Relaxed structures: BaSrNb2O6

Hydrostatic pressure was applied to BaSrNb2O6. The atoms and the lattice relaxed at each pressure.

BaSrNb2O6 (P4/mmm), relaxed in r2SCAN (VASP):
{"group": "P4/mmm", "cell": {"a": 4.069, "c": 8.135}, "sites": [["Ba", "1c", 0.5, 0.5, 0], ["Nb", "2g", 0, 0, 0.2537], ["O", "1a", 0, 0, 0], ["O", "1b", 0, 0, 0.5], ["O", "4i", 0, 0.5, 0.2568], ["Sr", "1d", 0.5, 0.5, 0.5]]}

BaSrNb2O6 (P4/mmm), at 5 GPa, relaxed in r2SCAN (VASP):
{"group": "P4/mmm", "cell": {"a": 4.035, "c": 8.066}, "sites": [["Ba", "1c", 0.5, 0.5, 0], ["Nb", "2g", 0, 0, 0.2535], ["O", "1a", 0, 0, 0], ["O", "1b", 0, 0, 0.5], ["O", "4i", 0, 0.5, 0.2569], ["Sr", "1d", 0.5, 0.5, 0.5]]}

BaSrNb2O6 (P4/mmm), at 5 GPa, relaxed in PBEsol (Quantum ESPRESSO):
{"group": "P4/mmm", "cell": {"a": 4.012, "c": 8.019}, "sites": [["Ba", "1c", 0.5, 0.5, 0], ["Nb", "2g", 0, 0, 0.2533], ["O", "1a", 0, 0, 0], ["O", "1b", 0, 0, 0.5], ["O", "4i", 0, 0.5, 0.2568], ["Sr", "1d", 0.5, 0.5, 0.5]]}

BaSrNb2O6 (P4/mmm), at 10 GPa, relaxed in r2SCAN (VASP):
{"group": "P4/mmm", "cell": {"a": 4.005, "c": 8.004}, "sites": [["Ba", "1c", 0.5, 0.5, 0], ["Nb", "2g", 0, 0, 0.2533], ["O", "1a", 0, 0, 0], ["O", "1b", 0, 0, 0.5], ["O", "4i", 0, 0.5, 0.257], ["Sr", "1d", 0.5, 0.5, 0.5]]}

BaSrNb2O6 (P4/mmm), at 10 GPa, relaxed in PBEsol (Quantum ESPRESSO):
{"group": "P4/mmm", "cell": {"a": 3.982, "c": 7.958}, "sites": [["Ba", "1c", 0.5, 0.5, 0], ["Nb", "2g", 0, 0, 0.2531], ["O", "1a", 0, 0, 0], ["O", "1b", 0, 0, 0.5], ["O", "4i", 0, 0.5, 0.257], ["Sr", "1d", 0.5, 0.5, 0.5]]}

BaSrNb2O6 (P4/mmm), at 20 GPa, relaxed in r2SCAN (VASP):
{"group": "P4/mmm", "cell": {"a": 3.952, "c": 7.897}, "sites": [["Ba", "1c", 0.5, 0.5, 0], ["Nb", "2g", 0, 0, 0.253], ["O", "1a", 0, 0, 0], ["O", "1b", 0, 0, 0.5], ["O", "4i", 0, 0.5, 0.2573], ["Sr", "1d", 0.5, 0.5, 0.5]]}

BaSrNb2O6 (P4/mmm), at 20 GPa, relaxed in PBEsol (Quantum ESPRESSO):
{"group": "P4/mmm", "cell": {"a": 3.929, "c": 7.852}, "sites": [["Ba", "1c", 0.5, 0.5, 0], ["Nb", "2g", 0, 0, 0.2529], ["O", "1a", 0, 0, 0], ["O", "1b", 0, 0, 0.5], ["O", "4i", 0, 0.5, 0.2573], ["Sr", "1d", 0.5, 0.5, 0.5]]}
